Relaxed structures: LaPb2TaO6

The La and Pb atoms of LaPb2TaO6 were arranged in different patterns on the sites that they share. All patterns used one cell of 20 atoms with 6 of these sites, and the atoms and the lattice relaxed.

LaPb2TaO6 (R-3), R-3 order with 73% unlike pairs, relaxed in PBE (VASP):
{"group": "R-3", "cell": {"a": 6.222, "c": 14.252}, "sites": [["La", "3a", 0, 0, 0], ["O", "18f", 0.0499, 0.4411, 0.2519], ["Pb", "6c", 0, 0, 0.2723], ["Ta", "3b", 0, 0, 0.5]]}

LaPb2TaO6 (R-3), R-3 order with 73% unlike pairs, relaxed in PBEsol (CP2K):
{"group": "R-3", "cell": {"a": 6.178, "c": 14.037}, "sites": [["La", "3a", 0, 0, 0], ["O", "18f", 0.0506, 0.4423, 0.2514], ["Pb", "6c", 0, 0, 0.2689], ["Ta", "3b", 0, 0, 0.5]]}

LaPb2TaO6 (R3), R3 order with 64% unlike pairs, relaxed in PBE (VASP):
{"group": "R3", "cell": {"a": 6.222, "c": 14.465}, "sites": [["La", "3a", 0, 0, 0.2761], ["O", "9b", 0.0061, 0.2656, 0.5817], ["O", "9b", 0.0985, 0.7035, 0.0808], ["Pb", "3a", 0, 0, 0.0013], ["Pb", "3a", 0, 0, 0.7327], ["Ta", "3a", 0, 0, 0.5025]]}

LaPb2TaO6 (R3), R3 order with 64% unlike pairs, relaxed in PBEsol (CP2K):
{"group": "R3", "cell": {"a": 6.189, "c": 14.132}, "sites": [["La", "3a", 0, 0, 0.2719], ["O", "9b", 0.0077, 0.2638, 0.5831], ["O", "9b", 0.1021, 0.707, 0.0812], ["Pb", "3a", 0, 0, 0.7347], ["Pb", "3a", 0, 0, 0.9985], ["Ta", "3a", 0, 0, 0.5018]]}

LaPb2TaO6 (R-3), R-3 order with 64% unlike pairs, unstable to distortion according to a learned potential, relaxed in PBE (VASP):
{"group": "R-3", "cell": {"a": 6.23, "c": 28.913}, "sites": [["La", "6c", 0, 0, 0.1132], ["O", "18f", 0.0053, 0.7396, 0.4593], ["O", "18f", 0.0369, 0.7663, 0.9569], ["Pb", "6c", 0, 0, 0.2537], ["Pb", "6c", 0, 0, 0.3854], ["Ta", "3a", 0, 0, 0], ["Ta", "3b", 0, 0, 0.5]]}

LaPb2TaO6 (R-3), R-3 order with 64% unlike pairs, unstable to distortion according to a learned potential, relaxed in PBEsol (CP2K):
{"group": "R-3", "cell": {"a": 6.19, "c": 28.255}, "sites": [["La", "6c", 0, 0, 0.385], ["O", "18f", 0.0106, 0.2677, 0.9594], ["O", "18f", 0.0363, 0.2683, 0.4566], ["Pb", "6c", 0, 0, 0.117], ["Pb", "6c", 0, 0, 0.2472], ["Ta", "3a", 0, 0, 0], ["Ta", "3b", 0, 0, 0.5]]}

LaPb2TaO6 (R3), R3 order with 59% unlike pairs, unstable to distortion according to a learned potential, relaxed in PBEsol (CP2K):
{"group": "R3", "cell": {"a": 6.176, "c": 28.196}, "sites": [["La", "3a", 0, 0, 0.0031], ["La", "3a", 0, 0, 0.8653], ["O", "9b", 0.0084, 0.7477, 0.2075], ["O", "9b", 0.0506, 0.7702, 0.7071], ["O", "9b", 0.1062, 0.376, 0.9575], ["O", "9b", 0.1063, 0.3953, 0.4595], ["Pb", "3a", 0, 0, 0.1349], ["Pb", "3a", 0, 0, 0.3673], ["Pb", "3a", 0, 0, 0.4999], ["Pb", "3a", 0, 0, 0.6344], ["Ta", "3a", 0, 0, 0.2502], ["Ta", "3a", 0, 0, 0.7502]]}
